Relaxed structures: PdAuSnSb

In PdAuSnSb, every Sn atom was replaced by Si, Ga or In. Each began in the structure of PdAuSnSb, and the atoms and the lattice relaxed within its symmetry.

PdAuSnSb (P3m1), relaxed in WC (SIESTA):
{"group": "P3m1", "cell": {"a": 4.26, "c": 5.552}, "sites": [["Au", "1a", 0, 0, 0.4978], ["Pd", "1a", 0, 0, 0.9998], ["Sb", "1c", "2/3", "1/3", 0.7719], ["Sn", "1b", "1/3", "2/3", 0.2305]]}

PdAuSiSb (P3m1), unstable to distortion according to a learned potential, relaxed in PBE (GPAW):
{"group": "P3m1", "cell": {"a": 4.019, "c": 5.747}, "sites": [["Au", "1a", 0, 0, 0.4885], ["Pd", "1a", 0, 0, 0.0228], ["Sb", "1c", "2/3", "1/3", 0.7707], ["Si", "1b", "1/3", "2/3", 0.218]]}

PdAuSiSb (P3m1), unstable to distortion according to a learned potential, relaxed in r2SCAN (our DFT code):
{"group": "P3m1", "cell": {"a": 3.991, "c": 5.672}, "sites": [["Au", "1a", 0, 0, 0.488], ["Pd", "1a", 0, 0, 0.022], ["Sb", "1c", "2/3", "1/3", 0.7687], ["Si", "1b", "1/3", "2/3", 0.2213]]}

PdAuSiSb (P3m1), unstable to distortion according to a learned potential, relaxed in WC (SIESTA):
{"group": "P3m1", "cell": {"a": 3.973, "c": 5.729}, "sites": [["Au", "1a", 0, 0, 0.4829], ["Pd", "1a", 0, 0, 0.0225], ["Sb", "1c", "2/3", "1/3", 0.769], ["Si", "1b", "1/3", "2/3", 0.2257]]}

PdAuGaSb (P3m1), relaxed in PBE (GPAW):
{"group": "P3m1", "cell": {"a": 4.052, "c": 5.757}, "sites": [["Au", "1a", 0, 0, 0.4889], ["Ga", "1b", "1/3", "2/3", 0.2316], ["Pd", "1a", 0, 0, 0.0116], ["Sb", "1c", "2/3", "1/3", 0.7679]]}

PdAuGaSb (P3m1), relaxed in r2SCAN (our DFT code):
{"group": "P3m1", "cell": {"a": 4.014, "c": 5.685}, "sites": [["Au", "1a", 0, 0, 0.4876], ["Ga", "1b", "1/3", "2/3", 0.2349], ["Pd", "1a", 0, 0, 0.0111], ["Sb", "1c", "2/3", "1/3", 0.7664]]}

PdAuGaSb (P3m1), relaxed in WC (SIESTA):
{"group": "P3m1", "cell": {"a": 4.01, "c": 5.718}, "sites": [["Au", "1a", 0, 0, 0.4855], ["Ga", "1b", "1/3", "2/3", 0.2334], ["Pd", "1a", 0, 0, 0.013], ["Sb", "1c", "2/3", "1/3", 0.7682]]}

PdAuInSb (P3m1), relaxed in PBE (GPAW):
{"group": "P3m1", "cell": {"a": 4.223, "c": 5.702}, "sites": [["Au", "1a", 0, 0, 0.4969], ["In", "1b", "1/3", "2/3", 0.2354], ["Pd", "1a", 0, 0, 0.9974], ["Sb", "1c", "2/3", "1/3", 0.7703]]}

PdAuInSb (P3m1), relaxed in r2SCAN (our DFT code):
{"group": "P3m1", "cell": {"a": 4.185, "c": 5.645}, "sites": [["Au", "1a", 0, 0, 0.4965], ["In", "1b", "1/3", "2/3", 0.2362], ["Pd", "1a", 0, 0, 0.9981], ["Sb", "1c", "2/3", "1/3", 0.7692]]}

PdAuInSb (P3m1), relaxed in WC (SIESTA):
{"group": "P3m1", "cell": {"a": 4.205, "c": 5.605}, "sites": [["Au", "1a", 0, 0, 0.496], ["In", "1b", "1/3", "2/3", 0.2353], ["Pd", "1a", 0, 0, 0.9981], ["Sb", "1c", "2/3", "1/3", 0.7706]]}

PdAuGaSb (P3m1), held on the lattice of PdAuSnSb, relaxed in PBEsol (our DFT code):
{"group": "P3m1", "cell": {"a": 4.216, "c": 5.537}, "sites": [["Au", "1a", 0, 0, 0.494], ["Ga", "1b", "1/3", "2/3", 0.2262], ["Pd", "1a", 0, 0, 0.0072], ["Sb", "1c", "2/3", "1/3", 0.7727]]}

PdAuGaSb (P3m1), held on the lattice of PdAuSnSb, relaxed in PBE (GPAW):
{"group": "P3m1", "cell": {"a": 4.276, "c": 5.657}, "sites": [["Au", "1a", 0, 0, 0.4959], ["Ga", "1b", "1/3", "2/3", 0.2191], ["Pd", "1a", 0, 0, 0.0103], ["Sb", "1c", "2/3", "1/3", 0.7747]]}

PdAuGaSb (P3m1), held on the lattice of PdAuSnSb, relaxed in r2SCAN (our DFT code):
{"group": "P3m1", "cell": {"a": 4.24, "c": 5.592}, "sites": [["Au", "1a", 0, 0, 0.4935], ["Ga", "1b", "1/3", "2/3", 0.2251], ["Pd", "1a", 0, 0, 0.0086], ["Sb", "1c", "2/3", "1/3", 0.7728]]}

PdAuGaSb (P3m1), held on the lattice of PdAuSnSb, relaxed in WC (SIESTA):
{"group": "P3m1", "cell": {"a": 4.26, "c": 5.553}, "sites": [["Au", "1a", 0, 0, 0.4914], ["Ga", "1b", "1/3", "2/3", 0.2263], ["Pd", "1a", 0, 0, 0.0075], ["Sb", "1c", "2/3", "1/3", 0.7748]]}
